Crystal record: CdB2CGe (Pmn21)

The starting structure is that of MgB2C2 (Pnnm), with Mg replaced by Cd and half of the C replaced by Ge in one ordered arrangement.

PBEsol: plane-wave DFT (GPAW), gave the structure
PET-OMat-S: machine-learned potential, relaxed for itself

Computing times, on virtual CPUs of a shared server
Method | k-points | One run
PBEsol (GPAW) | 12×3×7 | 2.6 min on 2 CPUs
rSCAN (GPAW) | 12×3×7 | 3.9 min on 4 CPUs
PET-OMat-S | n/a | under 1 s on 1 CPU
One run is the wall time to compute the 10-atom cell from scratch, at fixed geometry with those k-points, plus any analysis of its bands, orbitals and charges, which differs between methods.

A machine-learned potential finds that this structure, once disturbed, distorts and gains at least 129 meV per atom. The density of states is a broadened average over interpolated bands, and can be 20% or more from the value at the Fermi level itself. The formation energy's elemental references include diamond-cubic C.

The crystal is orthorhombic (Pmn21). Its primitive cell in POSCAR format:
CdB2CGe
1.0
2.8274 0 0
0 10.4828 0
0 0 4.6154
B C Ge Cd
4 2 2 2
Direct
0 0.9921 0.2702
0 0.5987 0.8631
0.5 0.4013 0.3631
0.5 0.0079 0.7702
0 0.008 0.6059
0.5 0.992 0.1059
0 0.5583 0.369
0.5 0.4417 0.869
0 0.809 0.8917
0.5 0.191 0.3917

At 0 K, PET-OMat-S finds it unstable, with imaginary vibration in a supercell of 80 atoms (down to 134i cm⁻¹). In PBEsol it is unstable against its elements.

Property | PBEsol | PET-OMat-S
Formation energy (eV/atom) | 0.547 | 0.526
Volume per atom (Å³) | 13.68 | 14.18
Bulk modulus (GPa) | n/a | 89
Density of states at E_F (states/eV per atom) | 0.19 | n/a

It has no band gap in PBEsol.